Relaxed structures: InVO4

In InVO4, one O atom in 32 (site 1 of 5) was replaced by P or S. All runs used one cell of 48 atoms, in which the atoms and the lattice relaxed.

InVO4 (C2/m), relaxed in r2SCAN+rVV10:
{"group": "C2/m", "cell": {"a": 10.277, "b": 9.398, "c": 7.041, "beta": 104.88}, "sites": [["In", "4g", 0, 0.1874, 0], ["In", "4i", 0.2114, 0, 0.3679], ["O", "4i", 0.1409, 0, 0.0384], ["O", "4i", 0.2054, 0, 0.6612], ["O", "8j", 0.0479, 0.1549, 0.3127], ["O", "8j", 0.1328, 0.3494, 0.609], ["O", "8j", 0.1407, 0.3507, 0.0268], ["V", "4h", 0, 0.2515, 0.5], ["V", "4i", 0.2272, 0.5, 0.0955]]}

P substituting for O (site 1 of 5) in InVO4 (C2/m), 1 in 32, spin-polarized, relaxed in HSE06:
48
Lattice="-3.3546 -4.8027 -6.882 -3.3546 4.8027 -6.882 10.3799 0 -0.0113" pbc="T T T"
P -5.294 0 -13.744
V 0.628 0 -13.119
O 3.552 -1.512 -11.538
O 0.868 0 -11.463
O 3.552 1.512 -11.538
In -5.244 0 -11.103
O -3.63 -1.419 -11.034
O -3.63 1.419 -11.034
V -2.456 -2.361 -10.347
V -2.456 2.361 -10.347
O -1.289 -1.439 -9.625
O -1.289 1.439 -9.625
In 0.311 0 -9.441
O 4.578 0 -9.146
O 1.895 -1.505 -9.038
O 1.895 1.505 -9.038
V 4.807 0 -7.513
O 0.443 0 -7.157
O 0.577 -3.353 -7.041
O 5.557 -1.392 -7.044
O 5.557 1.392 -7.044
O 0.577 3.353 -7.041
In 6.953 -2.855 -6.862
In 1.866 -1.768 -6.876
In 1.866 1.768 -6.876
In 6.953 2.855 -6.862
O 3.223 -3.391 -6.681
O -1.977 -1.35 -6.68
O -1.977 1.35 -6.68
O 3.223 3.391 -6.681
O 3.217 0 -6.618
V -1.158 0 -6.213
O 1.746 -1.495 -4.722
O 1.746 1.495 -4.722
O -0.974 0 -4.555
In 3.355 0 -4.422
O 4.932 -1.441 -4.187
O 4.932 1.441 -4.187
V 6.076 -2.353 -3.42
V 6.076 2.353 -3.42
O 7.242 -1.424 -2.711
O 7.242 1.424 -2.711
In 8.851 0 -2.543
O 3.077 0 -2.409
O 0.05 -1.532 -2.213
O 0.05 1.532 -2.213
V 3.492 0 -0.818
O 8.885 0 -0.313

P substituting for O (site 1 of 5) in InVO4 (C2/m), 1 in 32, spin-polarized, relaxed in PBEsol:
48
Lattice="-3.3457 -4.8059 -6.8715 -3.3457 4.8059 -6.8715 10.3913 0 -0.0302" pbc="T T T"
P -5.279 0 -13.733
V 0.647 0 -13.119
O 3.564 -1.502 -11.55
O 3.564 1.502 -11.55
O 0.89 0 -11.45
In -5.215 0 -11.134
O -3.614 -1.431 -11.021
O -3.614 1.431 -11.021
V -2.429 -2.379 -10.329
V -2.429 2.379 -10.329
O -1.258 -1.448 -9.589
O -1.258 1.448 -9.589
In 0.322 0 -9.429
O 4.586 0 -9.194
O 1.902 -1.504 -9.032
O 1.902 1.504 -9.032
V 4.813 0 -7.545
O 0.459 0 -7.152
O 5.563 -1.405 -7.062
O 5.563 1.405 -7.062
O 0.576 -3.347 -6.971
O 0.576 3.347 -6.971
In 6.962 -2.868 -6.87
In 1.875 -1.76 -6.876
In 1.875 1.76 -6.876
In 6.962 2.868 -6.87
O 3.23 -3.383 -6.705
O -1.975 -1.36 -6.68
O -1.975 1.36 -6.68
O 3.23 3.383 -6.705
O 3.223 0 -6.637
V -1.147 0 -6.208
O 1.769 -1.482 -4.72
O 1.769 1.482 -4.72
O -0.95 0 -4.537
In 3.384 0 -4.434
O 4.946 -1.444 -4.225
O 4.946 1.444 -4.225
V 6.088 -2.364 -3.431
V 6.088 2.364 -3.431
O 7.265 -1.43 -2.71
O 7.265 1.43 -2.71
In 8.86 0 -2.554
O 3.147 0 -2.408
O 0.062 -1.51 -2.198
O 0.062 1.51 -2.198
V 3.5 0 -0.789
O 8.898 0 -0.326

P substituting for O (site 1 of 5) in InVO4 (C2/m), 1 in 32, spin-polarized, relaxed in r2SCAN:
48
Lattice="-3.3463 -4.803 -6.8811 -3.3463 4.803 -6.8811 10.3941 0 -0.0307" pbc="T T T"
P -5.259 0 -13.736
V 0.661 0 -13.125
O 3.57 -1.503 -11.565
O 3.57 1.503 -11.565
O 0.903 0 -11.457
In -5.228 0 -11.124
O -3.624 -1.426 -11.044
O -3.624 1.426 -11.044
V -2.439 -2.373 -10.347
V -2.439 2.373 -10.347
O -1.264 -1.445 -9.61
O -1.264 1.445 -9.61
In 0.32 0 -9.439
O 4.573 0 -9.191
O 1.908 -1.501 -9.046
O 1.908 1.501 -9.046
V 4.818 0 -7.546
O 0.46 0 -7.161
O 5.568 -1.405 -7.072
O 5.568 1.405 -7.072
O 0.592 -3.344 -7.021
O 0.592 3.344 -7.021
In 6.968 -2.868 -6.883
In 1.885 -1.761 -6.886
In 1.885 1.761 -6.886
In 6.968 2.868 -6.883
O 3.249 -3.377 -6.697
O -1.972 -1.361 -6.684
O -1.972 1.361 -6.684
O 3.249 3.377 -6.697
O 3.229 0 -6.638
V -1.146 0 -6.214
O 1.76 -1.485 -4.729
O 1.76 1.485 -4.729
O -0.947 0 -4.544
In 3.377 0 -4.44
O 4.94 -1.445 -4.224
O 4.94 1.445 -4.224
V 6.088 -2.362 -3.436
V 6.088 2.362 -3.436
O 7.265 -1.429 -2.713
O 7.265 1.429 -2.713
In 8.861 0 -2.56
O 3.099 0 -2.424
O 0.05 -1.52 -2.204
O 0.05 1.52 -2.204
V 3.505 0 -0.817
O 8.91 0 -0.322

P substituting for O (site 1 of 5) in InVO4 (C2/m), 1 in 32, spin-polarized, relaxed in r2SCAN+rVV10:
48
Lattice="-3.335 -4.7872 -6.8565 -3.335 4.7872 -6.8565 10.3621 0 -0.0322" pbc="T T T"
P -5.238 0 -13.714
V 0.662 0 -13.077
O 3.562 -1.491 -11.532
O 3.562 1.491 -11.532
O 0.91 0 -11.411
In -5.204 0 -11.099
O -3.614 -1.426 -11.009
O -3.614 1.426 -11.009
V -2.43 -2.37 -10.308
V -2.43 2.37 -10.308
O -1.259 -1.444 -9.562
O -1.259 1.444 -9.562
In 0.314 0 -9.401
O 4.534 0 -9.178
O 1.894 -1.498 -9.015
O 1.894 1.498 -9.015
V 4.796 0 -7.536
O 5.543 -1.407 -7.066
O 0.46 0 -7.134
O 5.543 1.407 -7.066
O 0.585 -3.329 -6.956
O 0.585 3.329 -6.956
In 6.943 -2.861 -6.86
In 1.88 -1.752 -6.861
In 1.88 1.752 -6.861
In 6.943 2.861 -6.86
O 3.242 -3.361 -6.678
O -1.966 -1.361 -6.658
O -1.966 1.361 -6.658
O 3.242 3.361 -6.678
O 3.216 0 -6.62
V -1.141 0 -6.19
O 1.761 -1.475 -4.708
O 1.761 1.475 -4.708
O -0.931 0 -4.521
In 3.374 0 -4.426
O 4.93 -1.445 -4.233
O 4.93 1.445 -4.233
V 6.069 -2.36 -3.43
V 6.069 2.36 -3.43
O 7.242 -1.428 -2.7
O 7.242 1.428 -2.7
In 8.828 0 -2.551
O 3.135 0 -2.409
O 0.049 -1.508 -2.194
O 0.049 1.508 -2.194
V 3.515 0 -0.796
O 8.885 0 -0.318

S substituting for O (site 1 of 5) in InVO4 (C2/m), 1 in 32, relaxed in HSE06:
48
Lattice="-3.3896 -4.7725 -6.8786 -3.3896 4.7725 -6.8786 10.4234 0 0.0205" pbc="T T T"
S -5.332 0 -13.533
V 0.59 0 -13.086
O 3.519 -1.517 -11.533
O 3.519 1.517 -11.533
O 0.825 0 -11.435
In -5.239 0 -11.097
O -3.62 -1.412 -10.997
O -3.62 1.412 -10.997
V -2.466 -2.36 -10.307
V -2.466 2.36 -10.307
O -1.293 -1.447 -9.586
O -1.293 1.447 -9.586
In 0.299 0 -9.41
O -3.351 -3.255 -9.058
O 4.578 0 -9.133
O -3.351 3.255 -9.058
O 1.898 -1.481 -9.016
O 1.898 1.481 -9.016
V 4.797 0 -7.495
O 0.573 -3.343 -7.128
O 0.397 0 -7.139
O 0.573 3.343 -7.128
O 5.545 -1.387 -7.017
O 5.545 1.387 -7.017
In 6.93 -2.879 -6.856
In 1.854 -1.757 -6.86
In 1.854 1.757 -6.86
In 6.93 2.879 -6.856
O 3.224 -3.363 -6.656
O -2.035 -1.367 -6.682
O -2.035 1.367 -6.682
O 3.224 3.363 -6.656
O 3.204 0 -6.602
V -1.223 0 -6.228
O 1.749 -1.484 -4.712
O 1.749 1.484 -4.712
O -1.005 0 -4.576
In 3.366 0 -4.398
O 4.936 -1.422 -4.138
O 4.936 1.422 -4.138
V 6.101 -2.337 -3.403
V 6.101 2.337 -3.403
O 7.279 -1.419 -2.693
O 7.279 1.419 -2.693
In 8.883 0 -2.525
O 2.949 0 -2.397
V 3.382 0 -0.813
O 8.945 0 -0.267

S substituting for O (site 1 of 5) in InVO4 (C2/m), 1 in 32, relaxed in PBEsol:
48
Lattice="-3.3805 -4.7752 -6.879 -3.3805 4.7752 -6.879 10.4272 0 0.0048" pbc="T T T"
S -5.309 0 -13.553
V 0.613 0 -13.102
O 3.545 -1.502 -11.555
O 3.545 1.502 -11.555
O 0.85 0 -11.437
In -5.223 0 -11.112
O -3.612 -1.415 -11.015
O -3.612 1.415 -11.015
V -2.452 -2.373 -10.311
V -2.452 2.373 -10.311
O -1.274 -1.451 -9.572
O -1.274 1.451 -9.572
In 0.303 0 -9.414
O 4.58 0 -9.162
O 1.906 -1.474 -9.024
O 1.906 1.474 -9.024
V 4.803 0 -7.51
O 0.576 -3.332 -7.099
O 0.415 0 -7.145
O 0.576 3.332 -7.099
O 5.549 -1.4 -7.017
O 5.549 1.4 -7.017
In 6.939 -2.89 -6.87
In 1.864 -1.749 -6.869
In 1.864 1.749 -6.869
In 6.939 2.89 -6.87
O 3.237 -3.355 -6.686
O -2.028 -1.378 -6.696
O -2.028 1.378 -6.696
O 3.237 3.355 -6.686
O 3.207 0 -6.617
V -1.21 0 -6.234
O 1.762 -1.474 -4.72
O 1.762 1.474 -4.72
O -0.987 0 -4.569
In 3.382 0 -4.413
O 4.943 -1.428 -4.172
O 4.943 1.428 -4.172
V 6.11 -2.351 -3.417
V 6.11 2.351 -3.417
O 7.293 -1.423 -2.69
O 7.293 1.423 -2.69
In 8.887 0 -2.537
O 2.962 0 -2.409
O 0.039 -1.508 -2.174
O 0.039 1.508 -2.174
V 3.389 0 -0.808
O 8.96 0 -0.277

S substituting for O (site 1 of 5) in InVO4 (C2/m), 1 in 32, relaxed in r2SCAN:
48
Lattice="-3.3823 -4.7711 -6.887 -3.3823 4.7711 -6.887 10.4312 0 0.0056" pbc="T T T"
S -5.302 0 -13.557
V 0.617 0 -13.103
O 3.545 -1.504 -11.565
O 3.545 1.504 -11.565
O 0.862 0 -11.441
In -5.227 0 -11.114
O -3.615 -1.415 -11.027
O -3.615 1.415 -11.027
V -2.454 -2.371 -10.322
V -2.454 2.371 -10.322
O -1.271 -1.452 -9.586
O -1.271 1.452 -9.586
In 0.304 0 -9.421
O 4.573 0 -9.169
O -3.347 -3.261 -9.063
O -3.347 3.261 -9.063
O 1.914 -1.469 -9.033
O 1.914 1.469 -9.033
V 4.804 0 -7.519
O 0.582 -3.328 -7.161
O 0.413 0 -7.15
O 0.582 3.328 -7.161
O 5.551 -1.4 -7.032
O 5.551 1.4 -7.032
In 6.941 -2.887 -6.876
In 1.866 -1.752 -6.876
In 1.866 1.752 -6.876
In 6.941 2.887 -6.876
O 3.243 -3.349 -6.672
O -2.027 -1.379 -6.692
O -2.027 1.379 -6.692
O 3.243 3.349 -6.672
O 3.21 0 -6.622
V -1.21 0 -6.234
O 1.757 -1.476 -4.729
O 1.757 1.476 -4.729
O -0.981 0 -4.57
In 3.38 0 -4.42
O 4.939 -1.428 -4.166
O 4.939 1.428 -4.166
V 6.113 -2.348 -3.417
V 6.113 2.348 -3.417
O 7.298 -1.424 -2.69
O 7.298 1.424 -2.69
In 8.89 0 -2.538
O 2.915 0 -2.429
V 3.381 0 -0.839
O 8.962 0 -0.272

S substituting for O (site 1 of 5) in InVO4 (C2/m), 1 in 32, relaxed in r2SCAN+rVV10:
48
Lattice="-3.3679 -4.755 -6.8675 -3.3679 4.755 -6.8675 10.3961 0 0.001" pbc="T T T"
S -5.271 0 -13.521
V 0.624 0 -13.063
O 3.543 -1.494 -11.536
O 3.543 1.494 -11.536
O 0.878 0 -11.403
In -5.2 0 -11.084
O -3.595 -1.412 -11.007
O -3.595 1.412 -11.007
V -2.44 -2.369 -10.294
V -2.44 2.369 -10.294
O -1.259 -1.452 -9.551
O -1.259 1.452 -9.551
In 0.304 0 -9.392
O 4.556 0 -9.15
O -3.336 -3.25 -9.034
O 1.915 -1.457 -9.008
O 1.915 1.457 -9.008
O -3.336 3.25 -9.034
V 4.789 0 -7.502
O 0.578 -3.309 -7.169
O 0.578 3.309 -7.169
O 0.417 0 -7.13
O 5.529 -1.401 -7.007
O 5.529 1.401 -7.007
In 6.92 -2.881 -6.859
In 1.861 -1.745 -6.859
In 1.861 1.745 -6.859
In 6.92 2.881 -6.859
O 3.237 -3.333 -6.651
O -2.014 -1.38 -6.673
O -2.014 1.38 -6.673
O 3.237 3.333 -6.651
O 3.199 0 -6.609
V -1.2 0 -6.214
O 1.753 -1.468 -4.721
O 1.753 1.468 -4.721
O -0.964 0 -4.551
In 3.375 0 -4.416
O 4.922 -1.426 -4.158
O 4.922 1.426 -4.158
V 6.096 -2.346 -3.408
V 6.096 2.346 -3.408
O 7.277 -1.423 -2.673
O 7.277 1.423 -2.673
In 8.86 0 -2.531
O 2.862 0 -2.439
V 3.364 0 -0.86
O 8.936 0 -0.27
